Monoclinic ZrW2VSi4 from first principles

This crystal was built from ZrW2TiSi4 (Pm; itself made from TiSi by substitution) by replacing Ti by V.

Structure relaxed by PBEsol in the program VASP. Relaxed separately: the machine-learned potential SevenNet-l3i5.

Computing times, on virtual CPUs of a shared server
Method | k-points | One run
PBEsol (VASP) | 8×10×6 | 4.6 min on 16 CPUs
SevenNet-l3i5 | n/a | 1 s on 1 CPU
One run is the wall time to compute the 8-atom cell from scratch, at fixed geometry with those k-points, plus any analysis of its bands, orbitals and charges, which differs between methods.

The density of states is a broadened average over interpolated bands, and can be 20% or more from the value at the Fermi level itself. The spins were started parallel, and another order may lie lower.

The crystal is monoclinic (Pm). Its primitive cell in extended XYZ format, in Å:
8
Lattice="0 -0.1324 4.8432 4.0009 0 0 0 5.9778 -0.0531" pbc="T T T"
Si 2 3.221 4.056
Si 0 2.854 0.742
Si 0 5.524 1.685
Si 2 0.084 3.111
V 2 4.002 1.691
Zr 2 1.054 0.683
W 0 1.846 3.095
W 0 4.796 4.098

At 0 K, SevenNet-l3i5 finds it unstable, with imaginary vibration in a supercell of 64 atoms (down to 47i cm⁻¹).

Property | Method and value
Formation energy (eV/atom) | PBEsol gives −0.368, SevenNet-l3i5 gives −0.354
Spin moment per atom (μB) | PBEsol gives 0.06
Volume per atom (Å³) | PBEsol gives 14.48, SevenNet-l3i5 gives 14.71
Bulk modulus (GPa) | SevenNet-l3i5 gives 194
Density of states at E_F (states/eV per atom) | PBEsol gives 0.70

It has no band gap in PBEsol, and the states at the Fermi level are mainly W d and V d.